Orthorhombic HTiS2 from first principles

This crystal was modelled from HFeO2 (Cmcm) by replacing O by S, then replacing Fe by Ti.

PBEsol: plane-wave DFT (VASP), gave the structure
PET-OMat-S: machine-learned potential, relaxed for itself
r2SCAN: meta-GGA DFT (VASP), relaxed for itself

Computing times, on virtual CPUs of a shared server
Method | k-points | One run
PBEsol (VASP) | 11×8×11 | 2.7 min on 2 CPUs
r2SCAN (VASP) | 11×8×11 | 2.8 min on 8 CPUs
PET-OMat-S | n/a | under 1 s on 1 CPU
One run is the wall time to compute the 8-atom cell from scratch, at fixed geometry with those k-points, plus any analysis of its bands, orbitals and charges, which differs between methods.

A machine-learned potential finds that this structure, once disturbed, distorts and gains at least 42 meV per atom. The density of states is a broadened average over interpolated bands, and can be 20% or more from the value at the Fermi level itself. The formation energy's elemental references include the S8 molecule.

The crystal is orthorhombic (Cmcm). Its primitive cell in extended XYZ format, in Å:
8
Lattice="3.4192 0 -0.0006 0.0008 0 4.7777 1.7095 -7.1825 -0.0003" pbc="T T T"
H 0 0 0
H 0 0 2.389
S 3.419 -4.577 1.194
S 1.71 -2.606 3.583
S 3.419 -1.09 1.194
S 1.71 -6.092 3.583
Ti 1.71 -2.833 1.194
Ti 3.42 -4.35 3.583

At 0 K, PET-OMat-S finds it unstable, with imaginary vibration at the zone centre (down to 702i cm⁻¹).

Property | PBEsol | PET-OMat-S | r2SCAN
Formation energy (eV/atom) | −0.980 | −0.894 | n/a
Volume per atom (Å³) | 14.67 | 15.34 | 15.22
Bulk modulus (GPa) | n/a | 72 | n/a
Density of states at E_F (states/eV per atom) | 0.38 | n/a | 0.39

It has no band gap in PBEsol, and the states at the Fermi level are mainly Ti d.